InGa5B2As8 (R3m)

The starting structure is that of GaAs (F-43m), with 1/8 of the Ga replaced by In and 1/4 of the Ga replaced by B in one ordered arrangement.

The geometry is from r2SCAN (VASP, 520 eV cutoff) under symmetry constraints. Values from PBEsol (VASP) and the machine-learned potential PET-OMat-S follow a separate relaxation.

Computing times, on virtual CPUs of a shared Intel Xeon server
Method | k-points | One run
r2SCAN (VASP) | 8×8×8 | 4.5 min on 16 CPUs
PBEsol (VASP) | 8×8×8 | 2.6 min on 12 CPUs
TASK (VASP) | 8×8×8 | 43 min on 8 CPUs
PET-OMat-S | n/a | under 1 s on 1 CPU
One run is the wall time to compute the 16-atom cell from scratch, at fixed geometry with those k-points, plus any analysis of its bands, orbitals and charges, which differs between methods.

The crystal is trigonal, R3m (No. 160, hexagonal axes), with a = 3.901 Å, c = 77.202 Å. Its sites are B 3a (0, 0, 0.6229), 3a (0, 0, 0.7496); Ga 3a (0, 0, 0.2514), 3a (0, 0, 0.8753), 3a (0, 0, 0.4991), 3a (0, 0, 0.1229), 3a (0, 0, 0.3782); As 3a (0, 0, 0.9644), 3a (0, 0, 0.5961), 3a (0, 0, 0.2199), 3a (0, 0, 0.8437), 3a (0, 0, 0.4675), 3a (0, 0, 0.0911), 3a (0, 0, 0.7228), 3a (0, 0, 0.3469); In 3a (0, 0, 0.9984). In has 4 As at 2.54 to 2.63 Å; Ga has 4 As at 2.41 to 2.45 Å; B has 4 As at 2.07 to 2.34 Å.

Formation energy (eV/atom): r2SCAN gives −0.178, PBEsol gives −0.052, PET-OMat-S gives −0.062
Volume per atom (Å³): r2SCAN gives 21.20, PBEsol gives 21.04, PET-OMat-S gives 21.95
Bulk modulus (GPa): PET-OMat-S gives 66

It has no band gap in r2SCAN. mBJ in the program VASP has no result, as it failed a test of convergence.

At 0 K, PET-OMat-S finds no imaginary vibration in a supercell of 64 atoms.